Relaxed structures: AlAs

The outermost plane of As on both faces of a (10-10) film of AlAs was replaced by N, P or Sb. The film has 16 atoms in its cell. They relaxed, at the in-plane lattice that an earlier step gave it.

A (10-10) film of AlAs, about 14 Å thick, relaxed in LDA (Quantum ESPRESSO):
16
Lattice="3.9764 0 0 0 6.5364 0 0 0 24.4945" pbc="T T F"
As 1.988 3.977 6.261
Al 1.988 6.175 7.07
As 0 0.897 7.646
Al 0 3.408 7.565
As 0 4.131 9.922
Al 0 0.047 9.975
As 1.988 0.881 11.111
Al 1.988 3.334 11.08
Al 1.988 0.066 13.414
As 1.988 4.15 13.383
Al 0 3.315 14.519
As 0 0.863 14.573
As 0 4.165 16.849
Al 0 0.14 16.929
Al 1.988 2.907 17.424
As 1.988 0.709 18.233

A (10-10) film of AlAs, about 14 Å thick, with N for the outermost As, relaxed in LDA (Quantum ESPRESSO):
16
Lattice="3.9764 0 0 0 6.5364 0 0 0 24.9709" pbc="T T F"
N 1.988 4.083 7.54
Al 1.988 5.886 7.546
As 0 0.799 7.766
Al 0 3.512 7.866
Al 0 0.101 10.166
As 0 4.173 10.229
As 1.988 0.923 11.309
Al 1.988 3.375 11.359
Al 1.988 0.106 13.611
As 1.988 4.191 13.662
As 0 0.905 14.742
Al 0 3.369 14.804
Al 0 0.243 17.105
As 0 4.067 17.205
N 1.988 0.815 17.431
Al 1.988 2.618 17.425

A (10-10) film of AlAs, about 14 Å thick, with P for the outermost As, relaxed in LDA (Quantum ESPRESSO):
16
Lattice="3.9764 0 0 0 6.5364 0 0 0 24.9709" pbc="T T F"
P 1.988 4.005 6.675
Al 1.988 6.155 7.331
Al 0 3.412 7.812
As 0 0.892 7.864
Al 0 0.045 10.204
As 0 4.127 10.171
As 1.988 0.88 11.339
Al 1.988 3.334 11.328
Al 1.988 0.066 13.642
As 1.988 4.149 13.632
As 0 0.859 14.8
Al 0 3.313 14.767
As 0 4.16 17.106
Al 0 0.144 17.159
Al 1.988 2.887 17.64
P 1.988 0.737 18.296

A (10-10) film of AlAs, about 14 Å thick, with Sb for the outermost As, relaxed in LDA (Quantum ESPRESSO):
16
Lattice="3.9764 0 0 0 6.5364 0 0 0 24.9709" pbc="T T F"
Sb 1.988 3.933 6.186
Al 1.988 6.237 7.247
Al 0 3.396 7.788
As 0 0.905 7.928
As 0 4.133 10.138
Al 0 0.043 10.236
Al 1.988 3.328 11.298
As 1.988 0.877 11.372
As 1.988 4.146 13.599
Al 1.988 0.059 13.673
Al 0 3.311 14.735
As 0 0.865 14.833
As 0 4.173 17.043
Al 0 0.127 17.183
Al 1.988 2.969 17.724
Sb 1.988 0.665 18.785
